Orthorhombic YbP2 from first principles

YbP2 was modelled from YbSb2 (Cmcm) by replacing Sb by P.

The geometry is from r2SCAN (our DFT code, 500 eV cutoff) under symmetry constraints. Single-point runs followed with MS2 (VASP). Values from PBEsol (VASP) and the machine-learned potential PET-OMat-S follow a separate relaxation.

Computing times, on virtual CPUs of a shared Intel Xeon (Granite Rapids) server
Method | k-points | One run
r2SCAN (our DFT code) | 10×10×10 | 2.1 min on 4 CPUs
PBEsol (VASP) | 10×10×10 | not given
MS2 (VASP) | 10×10×10 | not given
PET-OMat-S | n/a | under 1 s on 1 CPU
One run is the wall time to compute the 6-atom cell from scratch, at fixed geometry with those k-points, plus any analysis of its bands, orbitals and charges, which differs between methods.

A machine-learned potential finds that this structure, once disturbed, distorts and gains at least 10 meV per atom. The formation energy's elemental references include orthorhombic P. PBEsol: The 4f electrons are frozen in the core as in Yb3+, so there are no 4f levels or moments. MS2: The 4f electrons are frozen in the core as in Yb3+, so there are no 4f levels or moments. The density of states is a broadened average over interpolated bands, and can be 20% or more from the value at the Fermi level itself. A review of the runs doubts the volume per atom, density of states and formation energy from PBEsol (VASP) and MS2 (VASP), as the pseudopotential, basis or grid may have caused an error.

{"space_group": "Cmcm (No. 63)", "abc_angstrom": [3.768, 15.509, 3.745], "angles": [90, 90, 90], "sites": [["P", "4c", 0, 0.5395, 0.25], ["P", "4c", 0, 0.2513, 0.25], ["Yb", "4c", 0, 0.1104, 0.75]]}

Formation energy (eV/atom): r2SCAN gives −0.957, PBEsol gives −0.982, PET-OMat-S gives −0.875
Volume per atom (Å³): r2SCAN gives 18.24, PBEsol gives 17.45, PET-OMat-S gives 18.31
Bulk modulus (GPa): PET-OMat-S gives 79
Density of states at E_F (states/eV per atom): r2SCAN gives 0.58, PBEsol gives 0.33, MS2 gives 0.37

It has no band gap in r2SCAN, and the states at the Fermi level are mainly Yb f and P p.

At 0 K, PET-OMat-S finds no imaginary vibration in a supercell of 12 atoms.